Mg3CdZn2Te6 (Pm)

Mg3CdZn2Te6 was built from Mg3CdZn2O6 (Pm; itself made from ZnO by substitution) by replacing O by Te.

How was it computed?
r2SCAN: meta-GGA DFT (VASP), gave the structure
HSE06@PBE: hybrid DFT (GPAW), at the r2SCAN geometry
PBE: plane-wave DFT (VASP), relaxed for itself

Computing times, on virtual CPUs of a shared server
Method | k-points | One run
r2SCAN (VASP) | 3×6×2 | not given
r2SCAN (GPAW) | 3×6×2 | 14 min on 8 CPUs
PBE (VASP) | 3×6×2 | not given
mBJ (VASP) | 3×6×2 | not given
HSE06@PBE (GPAW) | 2×3×1 | 74 s on 6 CPUs
One run is the wall time to compute the 12-atom cell from scratch, at fixed geometry with those k-points, plus any analysis of its bands, orbitals and charges, which differs between methods.

Spin-orbit coupling is left out of the properties listed below, though the crystal holds Te.

Where are the atoms?
data_Mg3CdZn2Te6
_symmetry_space_group_name_H-M 'Pm'
_symmetry_Int_Tables_number 6
_cell_length_a 7.771
_cell_length_b 4.495
_cell_length_c 11.07
_cell_angle_alpha 90
_cell_angle_beta 90.04
_cell_angle_gamma 90
loop_
_atom_site_label
_atom_site_fract_x
_atom_site_fract_y
_atom_site_fract_z
Te1 0.6672 0 0.0844
Te2 0.3385 0 0.4288
Te3 0.9991 0 0.7404
Te4 0.1669 0.5 0.0804
Te5 0.8286 0.5 0.4278
Te6 0.4993 0.5 0.7418
Mg1 0.9996 0 0.9935
Mg2 0.6686 0 0.3364
Mg3 0.5016 0.5 0.9947
Zn1 0.3325 0 0.6678
Zn2 0.8322 0.5 0.6673
Cd1 0.1659 0.5 0.3368

What does the calculation predict?
Property | Method and value
Band gap (eV) | r2SCAN gives 1.78, HSE06@PBE gives 2.06, PBE gives 1.18
Formation energy (eV/atom) | r2SCAN gives −0.793, PBE gives −0.653
Volume per atom (Å³) | r2SCAN gives 32.22, PBE gives 33.10
Harmonic-mean electron mass (m_e) | r2SCAN gives 0.148, PBE gives 0.113

In r2SCAN the gap is direct; the valence edge is mainly Te p; the conduction edge is mainly Zn s and Te s.

What is known of its stability?
At 0 K, the machine-learned potential SevenNet-0 finds no imaginary vibration in a supercell of 48 atoms.